Relaxed structures: Cd2SnO4

In Cd2SnO4, one Sn atom in 4 was replaced by Li or Pt. All runs used one cell of 28 atoms, in which the atoms and the lattice relaxed.

Li substituting for Sn in Cd2SnO4 (Pbam), 1 in 4, spin-polarized, relaxed in r2SCAN:
{"group": "C2/m", "cell": {"a": 11.148, "b": 6.375, "c": 9.82, "beta": 90.83}, "sites": [["Cd", "8j", 0.0322, 0.2546, 0.6814], ["Cd", "8j", 0.2168, 0.2584, 0.1668], ["Li", "2b", 0, 0.5, 0], ["O", "4i", 0.0649, 0, 0.1982], ["O", "4i", 0.0685, 0.5, 0.1984], ["O", "4i", 0.1845, 0, 0.6948], ["O", "4i", 0.1865, 0.5, 0.6977], ["O", "8j", 0.1217, 0.239, 0.9634], ["O", "8j", 0.1314, 0.2504, 0.4636], ["Sn", "2a", 0, 0, 0], ["Sn", "4i", 0.2499, 0, 0.4985]]}

Li substituting for Sn in Cd2SnO4 (Pbam), 1 in 4, spin-polarized, relaxed in PBEsol:
{"group": "C2/m", "cell": {"a": 11.092, "b": 6.372, "c": 9.826, "beta": 90.73}, "sites": [["Cd", "8j", 0.0319, 0.2547, 0.6818], ["Cd", "8j", 0.2173, 0.258, 0.1662], ["Li", "2b", 0, 0.5, 0], ["O", "4i", 0.0654, 0, 0.1995], ["O", "4i", 0.0688, 0.5, 0.1999], ["O", "4i", 0.1846, 0, 0.696], ["O", "4i", 0.1869, 0.5, 0.6991], ["O", "8j", 0.1217, 0.2411, 0.964], ["O", "8j", 0.1299, 0.2503, 0.4654], ["Sn", "2a", 0, 0, 0], ["Sn", "4i", 0.2499, 0, 0.4984]]}

Li substituting for Sn in Cd2SnO4 (Pbam), 1 in 4, spin-polarized, relaxed in r2SCAN+D3(BJ)-ATM:
{"group": "C2/m", "cell": {"a": 11.128, "b": 6.362, "c": 9.781, "beta": 90.87}, "sites": [["Cd", "8j", 0.0323, 0.2547, 0.6817], ["Cd", "8j", 0.2166, 0.2583, 0.1667], ["Li", "2b", 0, 0.5, 0], ["O", "4i", 0.0653, 0, 0.1986], ["O", "4i", 0.0685, 0.5, 0.1982], ["O", "4i", 0.1843, 0, 0.695], ["O", "4i", 0.1865, 0.5, 0.6981], ["O", "8j", 0.1214, 0.2395, 0.9628], ["O", "8j", 0.1313, 0.2505, 0.4633], ["Sn", "2a", 0, 0, 0], ["Sn", "4i", 0.2498, 0, 0.4985]]}

Li substituting for Sn in Cd2SnO4 (Pbam), 1 in 4, spin-polarized, relaxed in HSE06:
{"group": "C2/m", "cell": {"a": 11.196, "b": 6.368, "c": 9.826, "beta": 90.78}, "sites": [["Cd", "8j", 0.0321, 0.2532, 0.6789], ["Cd", "8j", 0.219, 0.2546, 0.1681], ["Li", "2b", 0, 0.5, 0], ["O", "4i", 0.0636, 0, 0.1981], ["O", "4i", 0.0698, 0.5, 0.1927], ["O", "4i", 0.1844, 0, 0.6934], ["O", "4i", 0.1844, 0.5, 0.6953], ["O", "8j", 0.1223, 0.2362, 0.9657], ["O", "8j", 0.1324, 0.2506, 0.4615], ["Sn", "2a", 0, 0, 0], ["Sn", "4i", 0.2498, 0, 0.4995]]}

Pt substituting for Sn in Cd2SnO4 (Pbam), 1 in 4, relaxed in r2SCAN:
{"group": "C2/m", "cell": {"a": 11.162, "b": 6.367, "c": 9.908, "beta": 90.0}, "sites": [["Cd", "8j", 0.0299, 0.2518, 0.6783], ["Cd", "8j", 0.2202, 0.2496, 0.1758], ["O", "4i", 0.0673, 0, 0.1923], ["O", "4i", 0.069, 0.5, 0.1887], ["O", "4i", 0.182, 0, 0.6932], ["O", "4i", 0.1825, 0.5, 0.6925], ["O", "8j", 0.1147, 0.2574, 0.9617], ["O", "8j", 0.1326, 0.2507, 0.4592], ["Pt", "2b", 0, 0.5, 0], ["Sn", "2a", 0, 0, 0], ["Sn", "4i", 0.2495, 0, 0.5]]}

Pt substituting for Sn in Cd2SnO4 (Pbam), 1 in 4, relaxed in PBEsol:
{"group": "C2/m", "cell": {"a": 11.119, "b": 6.363, "c": 9.911, "beta": 90.05}, "sites": [["Cd", "8j", 0.0298, 0.248, 0.3219], ["Cd", "8j", 0.2203, 0.2504, 0.8246], ["O", "4i", 0.0668, 0.5, 0.8063], ["O", "4i", 0.0681, 0, 0.8119], ["O", "4i", 0.1825, 0.5, 0.3055], ["O", "4i", 0.1828, 0, 0.3063], ["O", "8j", 0.1155, 0.2404, 0.0362], ["O", "8j", 0.1311, 0.2492, 0.5391], ["Pt", "2a", 0, 0, 0], ["Sn", "2b", 0, 0.5, 0], ["Sn", "4i", 0.2494, 0.5, 0.5]]}

Pt substituting for Sn in Cd2SnO4 (Pbam), 1 in 4, relaxed in r2SCAN+D3(BJ)-ATM:
{"group": "C2/m", "cell": {"a": 11.144, "b": 6.355, "c": 9.872, "beta": 90.01}, "sites": [["Cd", "8j", 0.0301, 0.2482, 0.3218], ["Cd", "8j", 0.22, 0.2504, 0.8243], ["O", "4i", 0.0673, 0.5, 0.8074], ["O", "4i", 0.069, 0, 0.8109], ["O", "4i", 0.182, 0.5, 0.3064], ["O", "4i", 0.1826, 0, 0.3072], ["O", "8j", 0.1148, 0.2427, 0.0385], ["O", "8j", 0.1325, 0.2493, 0.5408], ["Pt", "2a", 0, 0, 0], ["Sn", "2b", 0, 0.5, 0], ["Sn", "4i", 0.2495, 0.5, 0.5]]}

Pt substituting for Sn in Cd2SnO4 (Pbam), 1 in 4, relaxed in HSE06:
{"group": "C2/m", "cell": {"a": 11.117, "b": 6.352, "c": 9.943, "beta": 90.06}, "sites": [["Cd", "8j", 0.029, 0.2517, 0.6786], ["Cd", "8j", 0.221, 0.2497, 0.1757], ["O", "4i", 0.0682, 0, 0.1908], ["O", "4i", 0.0694, 0.5, 0.1867], ["O", "4i", 0.1813, 0, 0.6919], ["O", "4i", 0.1817, 0.5, 0.691], ["O", "8j", 0.1139, 0.258, 0.9616], ["O", "8j", 0.133, 0.2506, 0.4588], ["Pt", "2b", 0, 0.5, 0], ["Sn", "2a", 0, 0, 0], ["Sn", "4i", 0.2495, 0, 0.5001]]}
